SrRhCoSi2 (I-4m2)

The starting structure is a calculated one from the Alexandria database (agm005019553).

Method
We optimised the atoms and lattice with plane-wave r2SCAN in our DFT code, keeping the symmetry. We then ran the hybrid HSE06 (our DFT code) on the result. For comparison we relaxed it with PBEsol (our DFT code) and the machine-learned potential PET-OMat-S.

Computing times, on virtual CPUs of a shared AMD EPYC server
Method | k-points | One run
r2SCAN (our DFT code) | 10×10×10 | 58 s on 1 CPU
r2SCAN (VASP) | 10×10×10 | not given
PBEsol (our DFT code) | 10×10×10 | 35 s on 1 CPU
v2-sregTM (VASP) | 10×10×10 | not given
r2SCAN (our DFT code, second run) | 10×10×10 | 2.1 min on 1 CPU
HSE06 (our DFT code) | 10×10×10 | 54 s on 8 CPUs
HISS (our DFT code) | 10×10×10 | 59 s on 8 CPUs
PET-OMat-S | n/a | under 1 s on 1 CPU
One run is the wall time to compute the 5-atom cell from scratch, at fixed geometry with those k-points, plus any analysis of its bands, orbitals and charges, which differs between methods.

The properties listed below are for a state with no moment on Co. HSE06 tends to make a metal's bands too wide and its moments too large, so a GGA is often nearer to measurement. The density of states is a broadened average over interpolated bands, and can be 20% or more from the value at the Fermi level itself.

Structure
The crystal is tetragonal (I-4m2). Its primitive cell in POSCAR format:
SrRhCoSi2
1.0
0 -4.0223 0
-4.0223 0 0
2.0111 -2.0111 -5.334
Si Co Sr Rh
2 1 1 1
Direct
0.3591 0.6409 0.2818
0.6409 0.3591 0.7182
0.25 0.25 0.5
0 0 0
0.75 0.75 0.5

Stability
At 0 K, PBEsol finds no imaginary vibration at the zone centre.

Properties
Formation energy (eV/atom): r2SCAN gives −0.703, PBEsol gives −0.748, PET-OMat-S gives −0.698
Volume per atom (Å³): r2SCAN gives 17.26, PBEsol gives 16.66, PET-OMat-S gives 17.48
Bulk modulus (GPa): PBEsol gives 99, PET-OMat-S gives 76
Density of states at E_F (states/eV per atom): r2SCAN gives 0.32, HSE06 gives 0.22, PBEsol gives 0.38
Shear modulus (GPa): PBEsol gives 72, PET-OMat-S gives 59
Debye temperature from elasticity (K): PBEsol gives 444, PET-OMat-S gives 404
Highest phonon at Γ (cm⁻¹): PBEsol gives 401, PET-OMat-S gives 388

It has no band gap in r2SCAN. It has none in HSE06 or HISS either.